ScAg5As (P4/mmm)

This crystal was built from ScPd5As (P4/mmm) by replacing Pd by Ag.

How was it computed?
r2SCAN: meta-GGA DFT (our DFT code), gave the structure
HSE06: hybrid DFT (our DFT code), relaxed for itself
PBEsol: plane-wave DFT (our DFT code), relaxed for itself
MACE-MPA-0: machine-learned potential, relaxed for itself

Computing times, on virtual CPUs of a shared AMD EPYC server
Method | k-points | One run
r2SCAN (our DFT code) | 9×9×5 | 52 s on 1 CPU
PBEsol (our DFT code) | 9×9×5 | 28 s on 1 CPU
r2SCAN+rVV10 (our DFT code) | 9×9×5 | 30 s on 1 CPU
SCAN+rVV10 (VASP) | 9×9×5 | not given
HSE06 (our DFT code) | 7×7×4 | 68 s on 4 CPUs
MACE-MPA-0 | n/a | under 1 s on 1 CPU
One run is the wall time to compute the 7-atom cell from scratch, at fixed geometry with those k-points, plus any analysis of its bands, orbitals and charges, which differs between methods.

HSE06 tends to make a metal's bands too wide and its moments too large, so a GGA is often nearer to measurement. The density of states is a broadened average over interpolated bands, and can be 20% or more from the value at the Fermi level itself.

Where are the atoms?
Tetragonal, P4/mmm (No. 123), with a = 4.274 Å, c = 7.389 Å
Sc 1a (0, 0, 0)
As 1d (1/2, 1/2, 1/2)
Ag 1c (1/2, 1/2, 0), 4i (0, 1/2, 0.273)

What does the calculation predict?
Property | r2SCAN | HSE06 | PBEsol | MACE-MPA-0
Formation energy (eV/atom) | 0.030 | 0.029 | 0.011 | −0.002
Volume per atom (Å³) | 19.28 | 19.65 | 18.62 | 19.78
Bulk modulus (GPa) | 87 | 78 | 95 | 69
Density of states at E_F (states/eV per atom) | 0.51 | 0.36 | 0.53 | n/a
Shear modulus (GPa) | 21 | 20 | 23 | 18
Debye temperature from elasticity (K) | 204 | 196 | 210 | 186
Highest phonon at Γ (cm⁻¹) | n/a | 201 | 215 | 161

It has no band gap in r2SCAN. It has none in HSE06 either.

What is known of its stability?
At 0 K, PBEsol finds no imaginary vibration at the zone centre. In r2SCAN it is unstable against its elements.